Crystal record: La4ScAlLu2O12 (Cm)

La4ScAlLu2O12 was built from La2YLuO6 (Pm; itself made from La2O3 by substitution) by replacing Y by Sc, then replacing 50% of the Sc by Al in an ordered pattern.

Structure relaxed by PBE in the program Quantum ESPRESSO. Also run on that structure: the hybrid HSE06 (VASP). Relaxed separately: the machine-learned potential SevenNet-l3i5+D3(BJ).

Computing times, on virtual CPUs of a shared server
Method | k-points | One run
PBE (Quantum ESPRESSO) | 4×4×4 | 6.6 min on 16 CPUs
SCAN (VASP) | 4×4×4 | not given
HSE06 (VASP) | 2×2×2 | not given
SevenNet-l3i5+D3(BJ) | n/a | under 1 s on 1 CPU
One run is the wall time to compute the 20-atom cell from scratch, at fixed geometry with those k-points, plus any analysis of its bands, orbitals and charges, which differs between methods.

The HSE06 k-mesh misses a band edge, which was reached by a step of 0.10 eV along the PBE bands. PBE (Quantum ESPRESSO): With a pseudopotential that has Lu's f shell in the core, Lu's bonds to O and F come out up to 2% shorter than in all-electron runs with the same functional, and volumes up to 6% smaller.

data_La4ScAlLu2O12
_symmetry_space_group_name_H-M 'Cm'
_symmetry_Int_Tables_number 8
_cell_length_a 12.456
_cell_length_b 7.395
_cell_length_c 8.491
_cell_angle_alpha 90
_cell_angle_beta 132.77
_cell_angle_gamma 90
loop_
_atom_site_label
_atom_site_fract_x
_atom_site_fract_y
_atom_site_fract_z
O1 0.8238 0 0.7978
O2 0.3229 0 0.7984
O3 0.4731 0.2789 0.7159
O4 0.3149 0.2454 0.0719
O5 0.148 0.2514 0.381
O6 0.6351 0 0.0984
O7 0.1366 0 0.1009
O8 0.9576 0 0.4421
O9 0.4621 0 0.4902
Al1 0.9764 0 0.8129
Sc1 0.4694 0 0.7735
La1 0.1637 0.2464 0.6929
La2 0.4811 0 0.1904
La3 0.9809 0 0.188
Lu1 0.2773 0.2574 0.292

Property | PBE | HSE06 | SevenNet-l3i5+D3(BJ)
Band gap (eV) | 3.54 | 5.07 | n/a
Formation energy (eV/atom) | −3.347 | n/a | −3.472
Volume per atom (Å³) | 14.35 | n/a | 14.09
Bulk modulus (GPa) | n/a | n/a | 135

In PBE the gap is indirect; the valence edge is mainly O p; the conduction edge is mainly La d and Sc d.

At 0 K, SevenNet-l3i5+D3(BJ) finds no imaginary vibration at the zone centre.